Computed properties of Zn6S3Se2Te (P31m)

This crystal was modelled from Cd6S3Se2Te (P31m; itself made from Cd2SSe by substitution) by replacing Cd by Zn.

How was it computed?
r2SCAN: meta-GGA DFT (our DFT code), gave the structure
HSE06: hybrid DFT (VASP), at the r2SCAN geometry

Computing times, on virtual CPUs of a shared AMD EPYC server
Method | k-points | One run
r2SCAN (our DFT code) | 4×4×4 | 65 s on 1 CPU
mBJ (VASP) | 4×4×4 | not given
HSE06 (VASP) | 2×2×2 | not given
M06-2X (VASP) | 2×2×2 | not given
One run is the wall time to compute the 12-atom cell from scratch, at fixed geometry with those k-points, plus any analysis of its bands, orbitals and charges, which differs between methods.

Spin-orbit coupling is left out of the properties listed below, though the crystal holds Te. The formation energy's elemental references include the S8 molecule. For the thermal conductivity, force constants were fitted to randomly displaced supercells, with k-meshes of their own, for the phonons' Boltzmann equation with three-phonon, four-phonon and isotope scattering. The crystal is perfect, ordered and at its 0 K volume, and conduction and scattering by electrons are left out. With r2SCAN or PBEsol, half of about 90 measured crystals came within a fifth and nine in ten within a factor of 2, not counting the softest and most anharmonic, for which no value is given. A random alloy can conduct several times less than an ordered one, and tens of times less if its masses differ widely. A learned potential lacks long-range dipole forces, and is typically 10 to 25% from DFT.

What does the calculation predict?
Method | Band gap (eV) | Formation energy (eV/atom) | Volume per atom (Å³) | Mean lattice thermal conductivity at 300 K (W/(m K))
r2SCAN | 1.69 | −0.835 | 22.03 | 11.76
HSE06 | 2.25 | n/a | n/a | n/a

In r2SCAN the gap is direct; the valence edge is mainly Se p and Te p; the conduction edge is mainly Zn s and S s. M06-2X typically makes a semiconductor's gap 2.3 eV too wide. The hybrid M06-2X in the program VASP disagrees on the band gap, giving 4.94 eV. Local-orbital PBEsol+D3 in the program GPAW disagrees on the band gap, giving 1.07 eV.

What is known of its stability?
At 0 K, r2SCAN finds no imaginary vibration at the zone centre.

Where are the atoms?
The crystal is trigonal (P31m). Its primitive cell in extended XYZ format, in Å:
12
Lattice="6.8519 0 0 -3.426 5.9339 0 0 0 6.5022" pbc="T T T"
S 4.531 0 0.802
S 1.161 2.01 0.802
S -2.265 3.924 0.802
Se 3.426 1.978 4.078
Se 0 3.956 4.078
Zn 4.447 0 3.135
Zn 3.426 1.978 0.049
Zn 1.202 2.082 3.135
Zn 0 3.956 0.049
Zn -2.224 3.852 3.135
Zn 0 0 0.197
Te 0 0 4.082